Relaxed structures: AgInS2

Biaxial strain was applied to AgInS2 in the (001) plane. Positive strain is tensile. The atoms and the rest of the lattice relaxed, so that the only stress is the imposed one.

AgInS2 (I-42d), +0.75% biaxial strain in the (001) plane, relaxed in HSE06 (VASP):
{"group": "I-42d", "cell": {"a": 5.955, "c": 11.23}, "sites": [["Ag", "4a", 0, 0, 0], ["In", "4b", 0, 0, 0.5], ["S", "8d", 0.2343, 0.75, 0.625]]}

AgInS2 (I-42d), +0.75% biaxial strain in the (001) plane, relaxed in PBEsol (ABINIT):
{"group": "I-42d", "cell": {"a": 5.848, "c": 11.215}, "sites": [["Ag", "4a", 0, 0, 0], ["In", "4b", 0, 0, 0.5], ["S", "8d", 0.2449, 0.75, 0.625]]}

AgInS2 (I-42d), +0.75% biaxial strain in the (001) plane, relaxed in r2SCAN (VASP):
{"group": "I-42d", "cell": {"a": 5.936, "c": 11.199}, "sites": [["Ag", "4a", 0, 0, 0], ["In", "4b", 0, 0, 0.5], ["S", "8d", 0.238, 0.75, 0.625]]}

AgInS2 (I-42d), +1.5% biaxial strain in the (001) plane, relaxed in HSE06 (VASP):
{"group": "I-42d", "cell": {"a": 6.0, "c": 11.105}, "sites": [["Ag", "4a", 0, 0, 0], ["In", "4b", 0, 0, 0.5], ["S", "8d", 0.2337, 0.75, 0.625]]}

AgInS2 (I-42d), +1.5% biaxial strain in the (001) plane, relaxed in PBEsol (ABINIT):
{"group": "I-42d", "cell": {"a": 5.891, "c": 11.085}, "sites": [["Ag", "4a", 0, 0, 0], ["In", "4b", 0, 0, 0.5], ["S", "8d", 0.2444, 0.75, 0.625]]}

AgInS2 (I-42d), +1.5% biaxial strain in the (001) plane, relaxed in r2SCAN (VASP):
{"group": "I-42d", "cell": {"a": 5.98, "c": 11.066}, "sites": [["Ag", "4a", 0, 0, 0], ["In", "4b", 0, 0, 0.5], ["S", "8d", 0.2374, 0.75, 0.625]]}

AgInS2 (I-42d), +2.25% biaxial strain in the (001) plane, relaxed in HSE06 (VASP):
{"group": "I-42d", "cell": {"a": 6.044, "c": 10.977}, "sites": [["Ag", "4a", 0, 0, 0], ["In", "4b", 0, 0, 0.5], ["S", "8d", 0.2331, 0.75, 0.625]]}

AgInS2 (I-42d), +2.25% biaxial strain in the (001) plane, relaxed in PBEsol (ABINIT):
{"group": "I-42d", "cell": {"a": 5.935, "c": 10.951}, "sites": [["Ag", "4a", 0, 0, 0], ["In", "4b", 0, 0, 0.5], ["S", "8d", 0.2439, 0.75, 0.625]]}

AgInS2 (I-42d), +2.25% biaxial strain in the (001) plane, relaxed in r2SCAN (VASP):
{"group": "I-42d", "cell": {"a": 6.025, "c": 10.931}, "sites": [["Ag", "4a", 0, 0, 0], ["In", "4b", 0, 0, 0.5], ["S", "8d", 0.2369, 0.75, 0.625]]}

AgInS2 (I-42d), +2.25% biaxial strain in the (001) plane, other dimensions held, relaxed in HSE06 (VASP):
{"group": "I-42d", "cell": {"a": 6.044, "c": 11.348}, "sites": [["Ag", "4a", 0, 0, 0], ["In", "4b", 0, 0, 0.5], ["S", "8d", 0.2309, 0.75, 0.625]]}

AgInS2 (I-42d), +2.25% biaxial strain in the (001) plane, other dimensions held, relaxed in PBEsol (ABINIT):
{"group": "I-42d", "cell": {"a": 5.935, "c": 11.345}, "sites": [["Ag", "4a", 0, 0, 0], ["In", "4b", 0, 0, 0.5], ["S", "8d", 0.2425, 0.75, 0.625]]}

AgInS2 (I-42d), +2.25% biaxial strain in the (001) plane, other dimensions held, relaxed in r2SCAN (VASP):
{"group": "I-42d", "cell": {"a": 6.025, "c": 11.332}, "sites": [["Ag", "4a", 0, 0, 0], ["In", "4b", 0, 0, 0.5], ["S", "8d", 0.2349, 0.75, 0.625]]}
